Relaxed structures: NiMoO4

In NiMoO4, one Mo atom in 4 was replaced by Fe, Sb or Au. All runs used one cell of 24 atoms, in which the atoms and the lattice relaxed.

Fe substituting for Mo in NiMoO4 (P2/c), 1 in 4, spin-polarized, not the ground state, relaxed in r2SCAN:
24
Lattice="-4.4578 0 -4.8786 4.5123 0 -4.8107 4.4851 -5.5555 0.0339" pbc="T T T"
Mo 2.319 -3.765 -8.519
Ni 0.048 -0.901 -8.478
O 5.565 -4.913 -7.648
O 1.259 -2.157 -7.578
O 3.292 -3.379 -6.935
O -1.04 -0.693 -6.843
Ni 4.447 -4.733 -6.022
Mo 2.277 -1.758 -6.039
O -3.376 -0.693 -5.302
O 1.099 -0.645 -5.275
O 5.744 -3.372 -5.179
O 1.261 -3.379 -5.143
O 3.294 -2.157 -4.499
O -1.258 -2.121 -4.514
O 3.429 -4.852 -4.353
O 7.958 -4.913 -4.362
Mo 2.234 -3.765 -3.558
Ni 0.02 -0.879 -3.633
O 5.582 -4.852 -2.846
O 1.299 -2.121 -2.753
O 3.267 -3.372 -2.021
O -1.058 -0.645 -1.992
Ni 4.564 -4.733 -1.177
Fe 2.249 -1.868 -1.194

Fe substituting for Mo in NiMoO4 (P2/c), 1 in 4, spin-polarized, not the ground state, relaxed in PBEsol:
24
Lattice="-4.374 0 -4.8888 4.4273 0 -4.8206 4.4007 -5.4698 0.0341" pbc="T T T"
Mo 2.273 -3.664 -8.567
Ni 0.047 -0.862 -8.496
O 5.44 -4.857 -7.652
O 1.215 -2.114 -7.618
O 3.248 -3.35 -6.921
O -1.027 -0.668 -6.849
Mo 2.234 -1.785 -6.051
Ni 4.356 -4.681 -6.036
O -3.307 -0.668 -5.322
O 1.047 -0.632 -5.283
O 1.219 -3.35 -5.181
O 5.612 -3.331 -5.216
O -1.206 -2.081 -4.495
O 3.252 -2.114 -4.485
O 7.829 -4.857 -4.382
O 3.377 -4.794 -4.365
Ni 0.02 -0.829 -3.641
Mo 2.194 -3.664 -3.535
O 5.464 -4.794 -2.848
O 1.246 -2.081 -2.787
O 3.229 -3.331 -1.998
O -1.007 -0.632 -1.999
Ni 4.485 -4.681 -1.178
Fe 2.207 -1.82 -1.197

Fe substituting for Mo in NiMoO4 (P2/c), 1 in 4, spin-polarized, not the ground state, relaxed in r2SCAN+rVV10:
24
Lattice="-4.4317 0 -4.8639 4.4951 0 -4.8047 4.4634 -5.5373 0.0296" pbc="T T T"
Mo 2.315 -3.752 -8.505
Ni 0.056 -0.897 -8.46
O 5.545 -4.902 -7.634
O 1.254 -2.155 -7.566
O 3.29 -3.366 -6.921
O -1.029 -0.686 -6.828
Ni 4.432 -4.716 -6.013
Mo 2.271 -1.754 -6.028
O -3.355 -0.686 -5.287
O 1.098 -0.639 -5.262
O 5.712 -3.36 -5.178
O 1.253 -3.366 -5.136
O 3.289 -2.155 -4.49
O -1.243 -2.114 -4.5
O 7.924 -4.902 -4.363
O 3.417 -4.842 -4.349
Mo 2.228 -3.752 -3.552
Ni 0.024 -0.874 -3.626
O 5.557 -4.842 -2.843
O 1.29 -2.114 -2.752
O 3.262 -3.36 -2.014
O -1.051 -0.639 -1.989
Ni 4.542 -4.716 -1.18
Fe 2.24 -1.859 -1.194

Fe substituting for Mo in NiMoO4 (P2/c), 1 in 4, spin-polarized, not the ground state, relaxed in HISS:
24
Lattice="-4.5143 0 -4.8704 4.4997 0 -4.7389 4.507 -5.5694 0.0657" pbc="T T T"
Mo 2.294 -3.775 -8.413
Ni -0.013 -0.949 -8.408
O 5.549 -4.925 -7.589
O 1.228 -2.146 -7.489
O 3.233 -3.361 -6.873
O -1.088 -0.757 -6.834
Ni 4.426 -4.712 -5.951
Mo 2.244 -1.733 -5.973
O -3.437 -0.757 -5.244
O 1.091 -0.646 -5.244
O 1.256 -3.361 -5.072
O 5.779 -3.359 -5.069
O -1.294 -2.155 -4.514
O 3.261 -2.146 -4.457
O 3.395 -4.824 -4.267
O 7.954 -4.925 -4.226
Ni -0.005 -0.896 -3.603
Mo 2.195 -3.775 -3.532
O 5.609 -4.824 -2.809
O 1.284 -2.155 -2.693
O 3.224 -3.359 -2.006
O -1.102 -0.646 -1.963
Fe 2.252 -1.937 -1.168
Ni 4.577 -4.712 -1.124

Sb substituting for Mo in NiMoO4 (P2/c), 1 in 4, spin-polarized, not the ground state, relaxed in r2SCAN:
24
Lattice="-4.5039 0 -4.9212 4.589 0 -4.8808 4.5465 -5.6276 0.0202" pbc="T T T"
Ni 0.074 -0.905 -8.577
Mo 2.402 -3.855 -8.529
O 5.693 -4.967 -7.777
O 1.318 -2.18 -7.65
O 3.357 -3.427 -6.994
O -0.965 -0.629 -6.981
Ni 4.584 -4.772 -6.095
Mo 2.326 -1.739 -6.116
O 1.147 -0.652 -5.337
O -3.475 -0.629 -5.291
O 1.296 -3.427 -5.239
O 5.855 -3.444 -5.193
O 3.334 -2.18 -4.582
O -1.206 -2.201 -4.489
O 8.053 -4.967 -4.415
O 3.49 -4.93 -4.435
Mo 2.251 -3.855 -3.704
Ni 0.032 -0.878 -3.676
O 5.667 -4.93 -2.876
O 1.27 -2.201 -2.863
O 3.302 -3.444 -2.119
O -1.083 -0.652 -2.014
Ni 4.573 -4.772 -1.216
Sb 2.284 -1.894 -1.215

Sb substituting for Mo in NiMoO4 (P2/c), 1 in 4, spin-polarized, not the ground state, relaxed in PBEsol:
24
Lattice="-4.4406 0 -4.9173 4.5415 0 -4.8925 4.491 -5.572 0.0124" pbc="T T T"
Ni 0.088 -0.883 -8.584
Mo 2.384 -3.806 -8.533
O 5.627 -4.924 -7.78
O 1.308 -2.163 -7.676
O 3.348 -3.405 -6.979
O -0.947 -0.58 -6.999
Ni 4.55 -4.739 -6.103
Mo 2.309 -1.749 -6.125
O 1.269 -3.405 -5.271
O -3.417 -0.58 -5.276
O 1.12 -0.645 -5.339
O 5.775 -3.425 -5.215
O 3.31 -2.163 -4.574
O 3.478 -4.901 -4.454
O -1.169 -2.177 -4.466
O 7.972 -4.924 -4.445
Mo 2.233 -3.806 -3.717
Ni 0.038 -0.841 -3.679
O 5.58 -4.901 -2.878
O 1.245 -2.177 -2.892
O 3.283 -3.425 -2.118
O -1.044 -0.645 -2.019
Ni 4.508 -4.739 -1.229
Sb 2.258 -1.862 -1.22

Sb substituting for Mo in NiMoO4 (P2/c), 1 in 4, spin-polarized, not the ground state, relaxed in r2SCAN+rVV10:
24
Lattice="-4.4793 0 -4.9062 4.5724 0 -4.8736 4.5258 -5.6077 0.0163" pbc="T T T"
Ni 0.081 -0.903 -8.557
Mo 2.399 -3.842 -8.51
O 5.673 -4.955 -7.759
O 1.314 -2.177 -7.637
O 3.355 -3.412 -6.976
O -0.958 -0.62 -6.968
Ni 4.57 -4.753 -6.084
Mo 2.321 -1.734 -6.104
O -3.451 -0.62 -5.273
O 1.144 -0.646 -5.323
O 1.287 -3.412 -5.233
O 5.827 -3.431 -5.188
O 3.329 -2.177 -4.571
O -1.191 -2.196 -4.475
O 8.021 -4.955 -4.416
O 3.48 -4.919 -4.431
Mo 2.244 -3.842 -3.698
Ni 0.035 -0.872 -3.667
O 5.641 -4.919 -2.871
O 1.26 -2.196 -2.859
O 3.295 -3.431 -2.115
O -1.075 -0.646 -2.011
Ni 4.552 -4.753 -1.219
Sb 2.275 -1.884 -1.214

Sb substituting for Mo in NiMoO4 (P2/c), 1 in 4, spin-polarized, not the ground state, relaxed in HISS:
24
Lattice="-4.5322 0 -4.8984 4.5689 0 -4.8134 4.5505 -5.6335 0.0425" pbc="T T T"
Ni 0.032 -0.914 -8.498
Mo 2.352 -3.854 -8.445
O 5.67 -4.965 -7.721
O 1.283 -2.163 -7.572
O 3.289 -3.406 -6.938
O -0.985 -0.688 -6.947
Ni 4.553 -4.753 -6.037
Mo 2.298 -1.738 -6.049
O 1.148 -0.667 -5.305
O 1.307 -3.406 -5.159
O -3.52 -0.688 -5.235
O 5.864 -3.445 -5.096
O -1.238 -2.209 -4.485
O 3.314 -2.163 -4.525
O 3.447 -4.911 -4.365
O 8.028 -4.965 -4.291
Mo 2.244 -3.854 -3.652
Ni 0.014 -0.917 -3.642
O 5.682 -4.911 -2.834
O 1.265 -2.209 -2.799
O 3.265 -3.445 -2.103
O -1.121 -0.667 -1.979
Ni 4.576 -4.753 -1.162
Sb 2.28 -1.91 -1.193

Au substituting for Mo in NiMoO4 (P2/c), 1 in 4, spin-polarized, not the ground state, relaxed in r2SCAN:
24
Lattice="-4.4812 0 -4.959 4.5443 0 -4.8982 4.5128 -5.5965 0.0304" pbc="T T T"
Mo 2.389 -3.818 -8.57
Ni 0.055 -0.917 -8.625
O 5.62 -4.949 -7.796
O 1.287 -2.162 -7.677
O -1.013 -0.602 -7.073
O 3.327 -3.411 -7.022
Ni 4.512 -4.767 -6.128
Mo 2.296 -1.728 -6.146
O 1.11 -0.643 -5.37
O 1.265 -3.411 -5.269
O -3.421 -0.602 -5.279
O 5.768 -3.431 -5.19
O 3.305 -2.162 -4.615
O -1.203 -2.188 -4.464
O 3.458 -4.883 -4.446
O 7.997 -4.949 -4.435
Mo 2.203 -3.818 -3.721
Ni 0.024 -0.85 -3.696
O 5.614 -4.883 -2.887
O 1.25 -2.188 -2.929
O 3.305 -3.431 -2.142
O -1.063 -0.643 -2.023
Ni 4.561 -4.767 -1.204
Au 2.264 -1.957 -1.217

Au substituting for Mo in NiMoO4 (P2/c), 1 in 4, spin-polarized, not the ground state, relaxed in PBEsol:
24
Lattice="-4.4129 0 -4.9419 4.4979 0 -4.9019 4.4554 -5.5514 0.02" pbc="T T T"
Mo 2.357 -3.77 -8.572
Ni 0.074 -0.88 -8.613
O 5.563 -4.907 -7.784
O 1.273 -2.144 -7.695
O -0.984 -0.545 -7.079
O 3.313 -3.392 -6.999
Ni 4.477 -4.748 -6.133
Mo 2.281 -1.756 -6.142
O 1.085 -0.648 -5.363
O 1.249 -3.392 -5.286
O 5.68 -3.435 -5.21
O -3.365 -0.545 -5.245
O 3.289 -2.144 -4.589
O 3.443 -4.867 -4.466
O 7.909 -4.907 -4.461
O -1.168 -2.156 -4.437
Mo 2.205 -3.77 -3.713
Ni 0.032 -0.834 -3.691
O 5.532 -4.867 -2.877
O 1.231 -2.156 -2.946
O 3.295 -3.435 -2.133
O -1.021 -0.648 -2.02
Ni 4.498 -4.748 -1.21
Au 2.238 -1.923 -1.22

Au substituting for Mo in NiMoO4 (P2/c), 1 in 4, spin-polarized, not the ground state, relaxed in r2SCAN+rVV10:
24
Lattice="-4.4575 0 -4.9434 4.5278 0 -4.8895 4.4926 -5.5768 0.0269" pbc="T T T"
Ni 0.061 -0.915 -8.604
Mo 2.384 -3.806 -8.55
O 5.602 -4.936 -7.776
O 1.282 -2.159 -7.662
O -1.006 -0.594 -7.058
O 3.324 -3.395 -7.002
Ni 4.498 -4.749 -6.117
Mo 2.29 -1.724 -6.132
O 1.108 -0.637 -5.354
O 1.256 -3.395 -5.262
O -3.399 -0.594 -5.26
O 5.739 -3.419 -5.183
O 3.299 -2.159 -4.602
O -1.189 -2.18 -4.45
O 3.449 -4.871 -4.442
O 7.964 -4.936 -4.434
Mo 2.197 -3.806 -3.714
Ni 0.026 -0.844 -3.687
O 5.589 -4.871 -2.879
O 1.242 -2.18 -2.924
O 3.299 -3.419 -2.138
O -1.055 -0.637 -2.021
Ni 4.54 -4.749 -1.204
Au 2.255 -1.947 -1.216

Au substituting for Mo in NiMoO4 (P2/c), 1 in 4, spin-polarized, not the ground state, relaxed in HISS:
24
Lattice="-4.5182 0 -4.9497 4.5191 0 -4.8323 4.5187 -5.602 0.0587" pbc="T T T"
Ni 0.001 -0.947 -8.559
Mo 2.347 -3.812 -8.489
O 5.588 -4.939 -7.74
O 1.253 -2.151 -7.596
O 3.257 -3.398 -6.97
O -1.058 -0.682 -7.023
Ni 4.469 -4.753 -6.061
Mo 2.26 -1.72 -6.084
O -3.46 -0.682 -5.263
O 1.104 -0.652 -5.34
O 1.262 -3.398 -5.199
O 5.775 -3.408 -5.108
O 3.267 -2.151 -4.573
O -1.253 -2.198 -4.478
O 3.412 -4.854 -4.36
O 7.969 -4.939 -4.311
Mo 2.173 -3.812 -3.68
Ni 0 -0.87 -3.668
O 5.626 -4.854 -2.859
O 1.254 -2.198 -2.859
O 3.263 -3.408 -2.111
O -1.104 -0.652 -1.997
Ni 4.569 -4.753 -1.158
Au 2.259 -1.995 -1.193
